Relaxed structures: Ru3RhCo6

A uniaxial stress strained Ru3RhCo6 along [1-100]. Positive strain is tensile. The atoms and the rest of the lattice relaxed, so that the only stress is the imposed one.

Ru3RhCo6 (P3m1), spin-polarized, relaxed in r2SCAN (doubtful):
{"group": "P3m1", "cell": {"a": 2.605, "c": 20.492}, "sites": [["Co", "1b", "1/3", "2/3", 0.0459], ["Co", "1b", "1/3", "2/3", 0.2484], ["Co", "1b", "1/3", "2/3", 0.4515], ["Co", "1b", "1/3", "2/3", 0.8563], ["Co", "1c", "2/3", "1/3", 0.5444], ["Co", "1c", "2/3", "1/3", 0.9522], ["Rh", "1b", "1/3", "2/3", 0.6485], ["Ru", "1c", "2/3", "1/3", 0.1485], ["Ru", "1c", "2/3", "1/3", 0.3481], ["Ru", "1c", "2/3", "1/3", 0.7562]]}

Ru3RhCo6 (P3m1), +1.5% uniaxial strain along [1-100], spin-polarized, relaxed in PBEsol:
{"group": "Cm", "cell": {"a": 4.557, "b": 2.578, "c": 20.053, "beta": 90.02}, "sites": [["Co", "2a", 0.1643, 0.5, 0.5501], ["Co", "2a", 0.1652, 0.5, 0.7518], ["Co", "2a", 0.1653, 0.5, 0.9526], ["Co", "2a", 0.1656, 0.5, 0.1428], ["Co", "2a", 0.335, 0, 0.456], ["Co", "2a", 0.3361, 0, 0.0478], ["Rh", "2a", 0.1659, 0.5, 0.3523], ["Ru", "2a", 0.3338, 0, 0.6514], ["Ru", "2a", 0.3341, 0, 0.852], ["Ru", "2a", 0.3348, 0, 0.2431]]}

Ru3RhCo6 (P3m1), +1.5% uniaxial strain along [1-100], spin-polarized, relaxed in r2SCAN (doubtful):
{"group": "Cm", "cell": {"a": 4.58, "b": 2.59, "c": 20.431, "beta": 90.05}, "sites": [["Co", "2a", 0.1585, 0.5, 0.1437], ["Co", "2a", 0.1648, 0.5, 0.5486], ["Co", "2a", 0.1649, 0.5, 0.9541], ["Co", "2a", 0.1656, 0.5, 0.7516], ["Co", "2a", 0.3368, 0, 0.4557], ["Co", "2a", 0.3427, 0, 0.0476], ["Rh", "2a", 0.1647, 0.5, 0.3516], ["Ru", "2a", 0.3314, 0, 0.2439], ["Ru", "2a", 0.3352, 0, 0.8514], ["Ru", "2a", 0.3355, 0, 0.6519]]}

Ru3RhCo6 (P3m1), +3% uniaxial strain along [1-100], spin-polarized, relaxed in PBEsol:
{"group": "Cm", "cell": {"a": 4.624, "b": 2.568, "c": 19.979, "beta": 90.03}, "sites": [["Co", "2a", 0.1625, 0.5, 0.5501], ["Co", "2a", 0.164, 0.5, 0.7518], ["Co", "2a", 0.1641, 0.5, 0.9527], ["Co", "2a", 0.1647, 0.5, 0.1428], ["Co", "2a", 0.3363, 0, 0.456], ["Co", "2a", 0.3382, 0, 0.0478], ["Rh", "2a", 0.1651, 0.5, 0.3523], ["Ru", "2a", 0.3343, 0, 0.6513], ["Ru", "2a", 0.3349, 0, 0.8521], ["Ru", "2a", 0.3359, 0, 0.2431]]}

Ru3RhCo6 (P3m1), +3% uniaxial strain along [1-100], spin-polarized, relaxed in r2SCAN (doubtful):
{"group": "Cm", "cell": {"a": 4.647, "b": 2.58, "c": 20.349, "beta": 90.07}, "sites": [["Co", "2a", 0.154, 0.5, 0.1435], ["Co", "2a", 0.1625, 0.5, 0.5485], ["Co", "2a", 0.1626, 0.5, 0.9542], ["Co", "2a", 0.1649, 0.5, 0.7516], ["Co", "2a", 0.3395, 0, 0.4557], ["Co", "2a", 0.3478, 0, 0.0477], ["Rh", "2a", 0.1638, 0.5, 0.3516], ["Ru", "2a", 0.3312, 0, 0.2439], ["Ru", "2a", 0.3366, 0, 0.8514], ["Ru", "2a", 0.3372, 0, 0.6519]]}

Ru3RhCo6 (P3m1), +4.5% uniaxial strain along [1-100], spin-polarized, relaxed in PBEsol:
{"group": "Cm", "cell": {"a": 4.692, "b": 2.56, "c": 19.901, "beta": 90.04}, "sites": [["Co", "2a", 0.161, 0.5, 0.5501], ["Co", "2a", 0.1629, 0.5, 0.7518], ["Co", "2a", 0.1629, 0.5, 0.9527], ["Co", "2a", 0.1638, 0.5, 0.1428], ["Co", "2a", 0.3375, 0, 0.456], ["Co", "2a", 0.34, 0, 0.0478], ["Rh", "2a", 0.1644, 0.5, 0.3523], ["Ru", "2a", 0.3349, 0, 0.6513], ["Ru", "2a", 0.3356, 0, 0.8521], ["Ru", "2a", 0.3369, 0, 0.2431]]}

Ru3RhCo6 (P3m1), +4.5% uniaxial strain along [1-100], spin-polarized, relaxed in r2SCAN (doubtful):
{"group": "Cm", "cell": {"a": 4.715, "b": 2.572, "c": 20.25, "beta": 90.05}, "sites": [["Co", "2a", 0.1525, 0.5, 0.1431], ["Co", "2a", 0.1597, 0.5, 0.9544], ["Co", "2a", 0.1598, 0.5, 0.5485], ["Co", "2a", 0.1636, 0.5, 0.7516], ["Co", "2a", 0.3422, 0, 0.4557], ["Co", "2a", 0.3504, 0, 0.0479], ["Rh", "2a", 0.1637, 0.5, 0.3515], ["Ru", "2a", 0.3326, 0, 0.2439], ["Ru", "2a", 0.3372, 0, 0.8516], ["Ru", "2a", 0.3383, 0, 0.6518]]}

Ru3RhCo6 (P3m1), +4.5% uniaxial strain along [1-100], other dimensions held, spin-polarized, relaxed in PBEsol:
{"group": "Cm", "cell": {"a": 4.692, "b": 2.592, "c": 20.145, "beta": 90.0}, "sites": [["Co", "2a", 0.1623, 0.5, 0.5503], ["Co", "2a", 0.1637, 0.5, 0.7517], ["Co", "2a", 0.1639, 0.5, 0.9524], ["Co", "2a", 0.1645, 0.5, 0.1432], ["Co", "2a", 0.3366, 0, 0.456], ["Co", "2a", 0.3387, 0, 0.0478], ["Rh", "2a", 0.165, 0.5, 0.3521], ["Ru", "2a", 0.3344, 0, 0.6515], ["Ru", "2a", 0.335, 0, 0.8518], ["Ru", "2a", 0.336, 0, 0.2434]]}

Ru3RhCo6 (P3m1), +4.5% uniaxial strain along [1-100], other dimensions held, spin-polarized, relaxed in r2SCAN (doubtful):
{"group": "Cm", "cell": {"a": 4.715, "b": 2.605, "c": 20.494, "beta": 90.0}, "sites": [["Co", "2a", 0.1505, 0.5, 0.1439], ["Co", "2a", 0.1611, 0.5, 0.5484], ["Co", "2a", 0.1634, 0.5, 0.9544], ["Co", "2a", 0.166, 0.5, 0.7515], ["Co", "2a", 0.3395, 0, 0.4557], ["Co", "2a", 0.3514, 0, 0.0476], ["Rh", "2a", 0.1625, 0.5, 0.3512], ["Ru", "2a", 0.3296, 0, 0.2443], ["Ru", "2a", 0.3381, 0, 0.8512], ["Ru", "2a", 0.3381, 0, 0.652]]}
